Relaxed structures: TiPt2Se6

In TiPt2Se6 at 8 GPa, every Ti atom was replaced by Zr, Sn or Hf. Each began in the structure of TiPt2Se6, and the atoms and the lattice relaxed at 8 GPa within its symmetry.

ZrPt2Se6 (P-3m1), at 8 GPa, relaxed in r2SCAN+D3(BJ):
{"group": "P-3m1", "cell": {"a": 3.669, "c": 15.189}, "sites": [["Pt", "2c", 0, 0, 0.3458], ["Se", "2d", "1/3", "2/3", 0.1049], ["Se", "2d", "1/3", "2/3", 0.4299], ["Se", "2d", "1/3", "2/3", 0.7394], ["Zr", "1a", 0, 0, 0]]}

ZrPt2Se6 (P-3m1), at 8 GPa, relaxed in rVV10:
{"group": "P-3m1", "cell": {"a": 3.728, "c": 15.402}, "sites": [["Pt", "2c", 0, 0, 0.344], ["Se", "2d", "1/3", "2/3", 0.1046], ["Se", "2d", "1/3", "2/3", 0.4293], ["Se", "2d", "1/3", "2/3", 0.742], ["Zr", "1a", 0, 0, 0]]}

ZrPt2Se6 (P-3m1), at 8 GPa, relaxed in HSE06+D3(BJ):
{"group": "P-3m1", "cell": {"a": 3.63, "c": 14.801}, "sites": [["Pt", "2c", 0, 0, 0.3462], ["Se", "2d", "1/3", "2/3", 0.1077], ["Se", "2d", "1/3", "2/3", 0.4315], ["Se", "2d", "1/3", "2/3", 0.7404], ["Zr", "1a", 0, 0, 0]]}

SnPt2Se6 (P-3m1), at 8 GPa, relaxed in r2SCAN+D3(BJ):
{"group": "P-3m1", "cell": {"a": 3.722, "c": 14.811}, "sites": [["Pt", "2c", 0, 0, 0.3447], ["Se", "2d", "1/3", "2/3", 0.1061], ["Se", "2d", "1/3", "2/3", 0.4294], ["Se", "2d", "1/3", "2/3", 0.7407], ["Sn", "1a", 0, 0, 0]]}

SnPt2Se6 (P-3m1), at 8 GPa, relaxed in rVV10:
{"group": "P-3m1", "cell": {"a": 3.805, "c": 14.87}, "sites": [["Pt", "2c", 0, 0, 0.3427], ["Se", "2d", "1/3", "2/3", 0.1082], ["Se", "2d", "1/3", "2/3", 0.4285], ["Se", "2d", "1/3", "2/3", 0.7439], ["Sn", "1a", 0, 0, 0]]}

SnPt2Se6 (P-3m1), at 8 GPa, relaxed in HSE06+D3(BJ):
{"group": "P-3m1", "cell": {"a": 3.698, "c": 14.312}, "sites": [["Pt", "2c", 0, 0, 0.3446], ["Se", "2d", "1/3", "2/3", 0.1083], ["Se", "2d", "1/3", "2/3", 0.4309], ["Se", "2d", "1/3", "2/3", 0.7422], ["Sn", "1a", 0, 0, 0]]}

HfPt2Se6 (P-3m1), at 8 GPa, relaxed in r2SCAN+D3(BJ):
{"group": "P-3m1", "cell": {"a": 3.662, "c": 15.24}, "sites": [["Hf", "1a", 0, 0, 0], ["Pt", "2c", 0, 0, 0.3458], ["Se", "2d", "1/3", "2/3", 0.1027], ["Se", "2d", "1/3", "2/3", 0.4299], ["Se", "2d", "1/3", "2/3", 0.7393]]}

HfPt2Se6 (P-3m1), at 8 GPa, relaxed in rVV10:
{"group": "P-3m1", "cell": {"a": 3.723, "c": 15.424}, "sites": [["Hf", "1a", 0, 0, 0], ["Pt", "2c", 0, 0, 0.3439], ["Se", "2d", "1/3", "2/3", 0.1029], ["Se", "2d", "1/3", "2/3", 0.4293], ["Se", "2d", "1/3", "2/3", 0.7421]]}

HfPt2Se6 (P-3m1), at 8 GPa, relaxed in HSE06+D3(BJ):
{"group": "P-3m1", "cell": {"a": 3.629, "c": 14.83}, "sites": [["Hf", "1a", 0, 0, 0], ["Pt", "2c", 0, 0, 0.3464], ["Se", "2d", "1/3", "2/3", 0.1062], ["Se", "2d", "1/3", "2/3", 0.4317], ["Se", "2d", "1/3", "2/3", 0.74]]}
